Relaxed structures: Zr6PtGa2

One point defect at a time was put into Zr6PtGa2: Pt-on-Ga antisite; Zr vacancy (14-fold site). The perfect cell has 27 atoms. Its lattice was held, and the atoms relaxed.

A neutral Pt-on-Ga antisite in Zr6PtGa2 (P-62m), 27-atom cell, relaxed in PBE (VASP):
{"group": "P-6", "cell": {"a": 7.927, "c": 10.29}, "sites": [["Ga", "1e", "2/3", "1/3", 0], ["Ga", "2h", "1/3", "2/3", 0.3468], ["Ga", "2i", "2/3", "1/3", 0.3214], ["Pt", "1b", 0, 0, 0.5], ["Pt", "1c", "1/3", "2/3", 0], ["Pt", "2g", 0, 0, 0.1717], ["Zr", "3j", 0.2645, 0.0087, 0], ["Zr", "3k", 0.4085, 0.3983, 0.5], ["Zr", "6l", 0.0158, 0.6025, 0.1629], ["Zr", "6l", 0.269, 0.0017, 0.3335]]}

A neutral Zr vacancy (14-fold site) in Zr6PtGa2 (P-62m), 27-atom cell, relaxed in PBE (VASP):
{"group": "Amm2", "cell": {"a": 10.29, "b": 13.73, "c": 7.927}, "sites": [["Ga", "4d", 0, 0.1742, 0.5012], ["Ga", "8f", 0.3274, 0.168, 0.5009], ["Pt", "2b", 0.5, 0, 0.999], ["Pt", "4c", 0.1563, 0, 0.0208], ["Zr", "2b", 0.5, 0, 0.5997], ["Zr", "4c", 0.1586, 0, 0.5806], ["Zr", "4c", 0.3413, 0, 0.2672], ["Zr", "4d", 0, 0.13, 0.8551], ["Zr", "4e", 0.5, 0.2054, 0.201], ["Zr", "8f", 0.1644, 0.1935, 0.2016], ["Zr", "8f", 0.3277, 0.1296, 0.8683]]}
